Relaxed structures: W2SSe3

A uniaxial stress strained W2SSe3 along [11-20]. Positive strain is tensile. Indices refer to the conventional cell of the ordered crystal (P-6m2). The atoms and the rest of the lattice relaxed, so that the only stress is the imposed one.

W2SSe3 (P-6m2), -1% uniaxial strain along [11-20], relaxed in PBE+D3(BJ) (VASP):
{"group": "Amm2", "cell": {"a": 25.296, "b": 3.216, "c": 5.634}, "sites": [["S", "4c", 0.3155, 0, 0.6657], ["Se", "4c", 0.0674, 0, 0.3343], ["Se", "4c", 0.1871, 0, 0.6658], ["Se", "4c", 0.4326, 0, 0.3342], ["W", "2a", 0, 0, 0.6669], ["W", "2b", 0.5, 0, 0.6667], ["W", "4c", 0.2549, 0, 0.3331]]}

W2SSe3 (P-6m2), -2% uniaxial strain along [11-20], relaxed in PBE+D3(BJ) (VASP):
{"group": "Amm2", "cell": {"a": 25.334, "b": 3.184, "c": 5.644}, "sites": [["S", "4c", 0.3156, 0, 0.6648], ["Se", "4c", 0.0675, 0, 0.3354], ["Se", "4c", 0.187, 0, 0.6649], ["Se", "4c", 0.4325, 0, 0.3351], ["W", "2a", 0, 0, 0.6671], ["W", "2b", 0.5, 0, 0.6668], ["W", "4c", 0.2549, 0, 0.333]]}

W2SSe3 (P-6m2), -3% uniaxial strain along [11-20], relaxed in PBE+D3(BJ) (VASP):
{"group": "Amm2", "cell": {"a": 25.37, "b": 3.151, "c": 5.653}, "sites": [["S", "4c", 0.3157, 0, 0.6637], ["Se", "4c", 0.0676, 0, 0.3366], ["Se", "4c", 0.1869, 0, 0.6639], ["Se", "4c", 0.4324, 0, 0.336], ["W", "2a", 0, 0, 0.6675], ["W", "2b", 0.5, 0, 0.6669], ["W", "4c", 0.2549, 0, 0.3327]]}

W2SSe3 (P-6m2), -3% uniaxial strain along [11-20], other dimensions held, relaxed in PBE+D3(BJ) (VASP):
{"group": "Amm2", "cell": {"a": 25.265, "b": 3.151, "c": 5.627}, "sites": [["S", "4c", 0.3161, 0, 0.6641], ["Se", "4c", 0.0679, 0, 0.3361], ["Se", "4c", 0.1866, 0, 0.6643], ["Se", "4c", 0.4321, 0, 0.3356], ["W", "2a", 0, 0, 0.6673], ["W", "2b", 0.5, 0, 0.6668], ["W", "4c", 0.2549, 0, 0.3328]]}
